Relaxed structures: BaSbO3

Biaxial strain was applied to BaSbO3 in the (11-20) plane. Positive strain is tensile. The atoms and the rest of the lattice relaxed, so that the only stress is the imposed one.

BaSbO3 (R-3), relaxed in BEEF-vdW (VASP):
{"group": "R-3", "cell": {"a": 6.076, "c": 14.784}, "sites": [["Ba", "6c", 0, 0, 0.2496], ["O", "18f", 0.0186, 0.4732, 0.7461], ["Sb", "3a", 0, 0, 0], ["Sb", "3b", 0, 0, 0.5]]}

BaSbO3 (R-3), relaxed in HISS+SOC (our DFT code):
{"group": "R-3", "cell": {"a": 5.966, "c": 14.56}, "sites": [["Ba", "6c", 0, 0, 0.2498], ["O", "18f", 0.0211, 0.4846, 0.7452], ["Sb", "3a", 0, 0, 0], ["Sb", "3b", 0, 0, 0.5]]}

BaSbO3 (R-3), -0.75% biaxial strain in the (11-20) plane, relaxed in HSE06 (our DFT code):
{"group": "P-1", "cell": {"a": 5.932, "b": 5.95, "c": 5.958, "alpha": 60.95, "beta": 60.34, "gamma": 60.34}, "sites": [["Ba", "2i", 0.2505, 0.2495, 0.2487], ["O", "2i", 0.2103, 0.2605, 0.7845], ["O", "2i", 0.237, 0.8057, 0.723], ["O", "2i", 0.2615, 0.7513, 0.2094], ["Sb", "1a", 0, 0, 0], ["Sb", "1h", 0.5, 0.5, 0.5]]}

BaSbO3 (R-3), -0.75% biaxial strain in the (11-20) plane, relaxed in PBEsol (our DFT code):
{"group": "P-1", "cell": {"a": 5.914, "b": 5.929, "c": 5.945, "alpha": 61.14, "beta": 60.49, "gamma": 60.53}, "sites": [["Ba", "2i", 0.2505, 0.2502, 0.2479], ["O", "2i", 0.2037, 0.2708, 0.7872], ["O", "2i", 0.2402, 0.8134, 0.7122], ["O", "2i", 0.27, 0.7487, 0.2047], ["Sb", "1a", 0, 0, 0], ["Sb", "1h", 0.5, 0.5, 0.5]]}

BaSbO3 (R-3), -0.75% biaxial strain in the (11-20) plane, relaxed in r2SCAN (our DFT code):
{"group": "P-1", "cell": {"a": 5.946, "b": 5.965, "c": 5.971, "alpha": 60.91, "beta": 60.29, "gamma": 60.3}, "sites": [["Ba", "2i", 0.2504, 0.2494, 0.2493], ["O", "2i", 0.2142, 0.2579, 0.7825], ["O", "2i", 0.2377, 0.8011, 0.7261], ["O", "2i", 0.259, 0.7514, 0.2132], ["Sb", "1a", 0, 0, 0], ["Sb", "1h", 0.5, 0.5, 0.5]]}

BaSbO3 (R-3), -0.75% biaxial strain in the (11-20) plane, relaxed in HISS+SOC (our DFT code):
{"group": "P-1", "cell": {"a": 5.907, "b": 5.927, "c": 5.931, "alpha": 60.89, "beta": 60.29, "gamma": 60.28}, "sites": [["Ba", "2i", 0.2505, 0.2491, 0.2494], ["O", "2i", 0.2154, 0.2537, 0.784], ["O", "2i", 0.2354, 0.8011, 0.7292], ["O", "2i", 0.2556, 0.7517, 0.2135], ["Sb", "1a", 0, 0, 0], ["Sb", "1h", 0.5, 0.5, 0.5]]}

BaSbO3 (R-3), -1.5% biaxial strain in the (11-20) plane, relaxed in HSE06 (our DFT code):
{"group": "P-1", "cell": {"a": 5.887, "b": 5.928, "c": 5.934, "alpha": 61.66, "beta": 60.47, "gamma": 60.45}, "sites": [["Ba", "2i", 0.2509, 0.2483, 0.2493], ["O", "2i", 0.2124, 0.2582, 0.7885], ["O", "2i", 0.2361, 0.809, 0.7188], ["O", "2i", 0.2628, 0.7481, 0.2078], ["Sb", "1a", 0, 0, 0], ["Sb", "1h", 0.5, 0.5, 0.5]]}

BaSbO3 (R-3), -1.5% biaxial strain in the (11-20) plane, relaxed in PBEsol (our DFT code):
{"group": "P-1", "cell": {"a": 5.87, "b": 5.907, "c": 5.921, "alpha": 61.85, "beta": 60.64, "gamma": 60.62}, "sites": [["Ba", "2i", 0.2506, 0.2493, 0.2487], ["O", "2i", 0.207, 0.2674, 0.7905], ["O", "2i", 0.2379, 0.8164, 0.7083], ["O", "2i", 0.2714, 0.7445, 0.203], ["Sb", "1a", 0, 0, 0], ["Sb", "1h", 0.5, 0.5, 0.5]]}

BaSbO3 (R-3), -1.5% biaxial strain in the (11-20) plane, relaxed in r2SCAN (our DFT code):
{"group": "P-1", "cell": {"a": 5.901, "b": 5.942, "c": 5.947, "alpha": 61.62, "beta": 60.41, "gamma": 60.42}, "sites": [["Ba", "2i", 0.2507, 0.2483, 0.25], ["O", "2i", 0.2152, 0.2567, 0.787], ["O", "2i", 0.2379, 0.805, 0.7214], ["O", "2i", 0.2603, 0.7489, 0.2116], ["Sb", "1a", 0, 0, 0], ["Sb", "1h", 0.5, 0.5, 0.5]]}

BaSbO3 (R-3), -1.5% biaxial strain in the (11-20) plane, relaxed in HISS+SOC (our DFT code):
{"group": "P-1", "cell": {"a": 5.862, "b": 5.903, "c": 5.908, "alpha": 61.6, "beta": 60.4, "gamma": 60.41}, "sites": [["Ba", "2i", 0.2509, 0.248, 0.2499], ["O", "2i", 0.2145, 0.2543, 0.7877], ["O", "2i", 0.2365, 0.8048, 0.7245], ["O", "2i", 0.2577, 0.7512, 0.2111], ["Sb", "1a", 0, 0, 0], ["Sb", "1h", 0.5, 0.5, 0.5]]}

BaSbO3 (R-3), -2.25% biaxial strain in the (11-20) plane, relaxed in HSE06 (our DFT code):
{"group": "P-1", "cell": {"a": 5.842, "b": 5.904, "c": 5.91, "alpha": 62.37, "beta": 60.58, "gamma": 60.57}, "sites": [["Ba", "2i", 0.2511, 0.2473, 0.2501], ["O", "2i", 0.2125, 0.2579, 0.7917], ["O", "2i", 0.2366, 0.8119, 0.715], ["O", "2i", 0.2645, 0.7473, 0.2058], ["Sb", "1a", 0, 0, 0], ["Sb", "1h", 0.5, 0.5, 0.5]]}

BaSbO3 (R-3), -2.25% biaxial strain in the (11-20) plane, relaxed in PBEsol (our DFT code):
{"group": "P-1", "cell": {"a": 5.825, "b": 5.884, "c": 5.898, "alpha": 62.56, "beta": 60.75, "gamma": 60.75}, "sites": [["Ba", "2i", 0.2507, 0.2484, 0.2497], ["O", "2i", 0.2074, 0.2669, 0.7935], ["O", "2i", 0.2384, 0.8192, 0.7049], ["O", "2i", 0.2727, 0.7438, 0.2016], ["Sb", "1a", 0, 0, 0], ["Sb", "1h", 0.5, 0.5, 0.5]]}

BaSbO3 (R-3), -2.25% biaxial strain in the (11-20) plane, relaxed in r2SCAN (our DFT code):
{"group": "P-1", "cell": {"a": 5.856, "b": 5.919, "c": 5.924, "alpha": 62.33, "beta": 60.53, "gamma": 60.55}, "sites": [["Ba", "2i", 0.2508, 0.2474, 0.2508], ["O", "2i", 0.2146, 0.2571, 0.7901], ["O", "2i", 0.2385, 0.8086, 0.717], ["O", "2i", 0.2627, 0.7481, 0.209], ["Sb", "1a", 0, 0, 0], ["Sb", "1h", 0.5, 0.5, 0.5]]}

BaSbO3 (R-3), -2.25% biaxial strain in the (11-20) plane, relaxed in BEEF-vdW (VASP):
{"group": "P-1", "cell": {"a": 5.913, "b": 5.974, "c": 5.982, "alpha": 62.4, "beta": 60.67, "gamma": 60.63}, "sites": [["Ba", "2i", 0.2509, 0.2476, 0.2501], ["O", "2i", 0.2114, 0.2619, 0.7909], ["O", "2i", 0.2371, 0.8142, 0.7102], ["O", "2i", 0.2687, 0.7445, 0.2045], ["Sb", "1a", 0, 0, 0], ["Sb", "1h", 0.5, 0.5, 0.5]]}

BaSbO3 (R-3), -2.25% biaxial strain in the (11-20) plane, relaxed in HISS+SOC (our DFT code):
{"group": "P-1", "cell": {"a": 5.818, "b": 5.881, "c": 5.884, "alpha": 62.32, "beta": 60.53, "gamma": 60.53}, "sites": [["Ba", "2i", 0.2511, 0.2469, 0.2507], ["O", "2i", 0.2143, 0.2542, 0.7904], ["O", "2i", 0.2359, 0.8085, 0.7199], ["O", "2i", 0.2609, 0.7498, 0.2077], ["Sb", "1a", 0, 0, 0], ["Sb", "1h", 0.5, 0.5, 0.5]]}

BaSbO3 (R-3), -2.25% biaxial strain in the (11-20) plane, other dimensions held, relaxed in HSE06 (our DFT code):
{"group": "P-1", "cell": {"a": 5.842, "b": 5.876, "c": 5.876, "alpha": 61.35, "beta": 60.41, "gamma": 60.41}, "sites": [["Ba", "2i", 0.2504, 0.2495, 0.2494], ["O", "2i", 0.2108, 0.788, 0.2609], ["O", "2i", 0.237, 0.7171, 0.8102], ["O", "2i", 0.264, 0.2079, 0.7472], ["Sb", "1a", 0, 0, 0], ["Sb", "1h", 0.5, 0.5, 0.5]]}

BaSbO3 (R-3), -2.25% biaxial strain in the (11-20) plane, other dimensions held, relaxed in PBEsol (our DFT code):
{"group": "P-1", "cell": {"a": 5.825, "b": 5.859, "c": 5.859, "alpha": 61.53, "beta": 60.58, "gamma": 60.58}, "sites": [["Ba", "2i", 0.2501, 0.249, 0.2503], ["O", "2i", 0.2066, 0.7888, 0.269], ["O", "2i", 0.2374, 0.7072, 0.8169], ["O", "2i", 0.2727, 0.2029, 0.7432], ["Sb", "1a", 0, 0, 0], ["Sb", "1h", 0.5, 0.5, 0.5]]}

BaSbO3 (R-3), -2.25% biaxial strain in the (11-20) plane, other dimensions held, relaxed in r2SCAN (our DFT code):
{"group": "P-1", "cell": {"a": 5.856, "b": 5.89, "c": 5.89, "alpha": 61.31, "beta": 60.37, "gamma": 60.37}, "sites": [["Ba", "2i", 0.2502, 0.25, 0.2493], ["O", "2i", 0.2142, 0.7856, 0.259], ["O", "2i", 0.2376, 0.7199, 0.8059], ["O", "2i", 0.2622, 0.211, 0.7475], ["Sb", "1a", 0, 0, 0], ["Sb", "1h", 0.5, 0.5, 0.5]]}

BaSbO3 (R-3), -2.25% biaxial strain in the (11-20) plane, other dimensions held, relaxed in HISS+SOC (our DFT code):
{"group": "P-1", "cell": {"a": 5.818, "b": 5.851, "c": 5.851, "alpha": 61.3, "beta": 60.35, "gamma": 60.35}, "sites": [["Ba", "2i", 0.2504, 0.25, 0.249], ["O", "2i", 0.2134, 0.7863, 0.2567], ["O", "2i", 0.2357, 0.7225, 0.8063], ["O", "2i", 0.2603, 0.2099, 0.7494], ["Sb", "1a", 0, 0, 0], ["Sb", "1h", 0.5, 0.5, 0.5]]}
